Relaxed structures: Mo3S5Te

Biaxial strain was applied to a sheet of Mo3S5Te in its plane. Positive strain is tensile. Only the atoms relaxed in the strained cells.

A sheet of Mo3S5Te, +0.5% biaxial strain in its plane, relaxed in PBEsol (VASP):
9
Lattice="5.5489 -0.0013 0 -2.7734 4.8061 0 0 0 16.5281" pbc="T T F"
S 3.699 -0.001 6.515
S -1.849 3.204 6.515
S 0.925 1.602 6.587
Mo 2.811 1.601 8.068
Mo -0.017 3.235 8.068
Mo 2.758 4.774 8.068
S 3.699 -0.001 9.604
S -1.849 3.204 9.604
Te 0.925 1.602 10.001

A sheet of Mo3S5Te, +1% biaxial strain in its plane, relaxed in PBEsol (VASP):
9
Lattice="5.5765 -0.0013 0 -2.7872 4.83 0 0 0 16.5281" pbc="T T F"
S 3.718 -0.001 6.519
S -1.858 3.22 6.519
S 0.93 1.61 6.595
Mo 2.828 1.609 8.068
Mo -0.019 3.253 8.068
Mo 2.77 4.795 8.068
S 3.718 -0.001 9.6
S -1.858 3.22 9.6
Te 0.93 1.61 9.993

A sheet of Mo3S5Te, +2% biaxial strain in its plane, relaxed in PBEsol (VASP):
9
Lattice="5.6317 -0.0013 0 -2.8148 4.8779 0 0 0 16.5281" pbc="T T F"
S 3.755 -0.001 6.528
S -1.876 3.252 6.528
S 0.939 1.626 6.611
Mo 2.861 1.625 8.068
Mo -0.021 3.29 8.068
Mo 2.795 4.838 8.068
S 3.755 -0.001 9.591
S -1.876 3.252 9.591
Te 0.939 1.626 9.977
